GeGa2S4 (I-4m2)

GeGa2S4 was modelled from GeSb2Se4 (I-4m2; itself made from GeSb2Te4 by substitution) by replacing Se by S, then replacing Sb by Ga.

Method
We optimised the atoms and lattice with plane-wave PBEsol in Quantum ESPRESSO, keeping the symmetry. For comparison we relaxed it with the machine-learned potential MACE-MPA-0.

Computing times, on virtual CPUs of a shared server
Method | k-points | One run
PBEsol (Quantum ESPRESSO) | 9×9×9 | 2.6 min on 8 CPUs
MACE-MPA-0 | n/a | under 1 s on 1 CPU
One run is the wall time to compute the 7-atom cell from scratch, at fixed geometry with those k-points, plus any analysis of its bands, orbitals and charges, which differs between methods.

A machine-learned potential finds that this structure, once disturbed, distorts and gains at least 182 meV per atom. The density of states is a broadened average over interpolated bands, and can be 20% or more from the value at the Fermi level itself. The formation energy's elemental references include the S8 molecule.

Structure
The crystal is tetragonal (I-4m2). Its primitive cell in fractional coordinates:
a, b, c = 6.089, 6.089, 6.089 Å; α, β, γ = 130.44°, 130.44°, 72.71°
Ge 0 0 0
S 0.492 0.992 0.5
S 0.2556 0.2556 0
S 0.008 0.508 0.5
S 0.7444 0.7444 0
Ga 0.5 0.5 0
Ga 0.25 0.75 0.5

Stability
At 0 K, MACE-MPA-0 finds it unstable, with imaginary vibration at the zone centre (down to 142i cm⁻¹).

Properties
Method | Formation energy (eV/atom) | Volume per atom (Å³) | Density of states at E_F (states/eV per atom)
PBEsol | −0.395 | 18.25 | 0.22
MACE-MPA-0 | −0.322 | 19.99 | n/a

It has no band gap in PBEsol.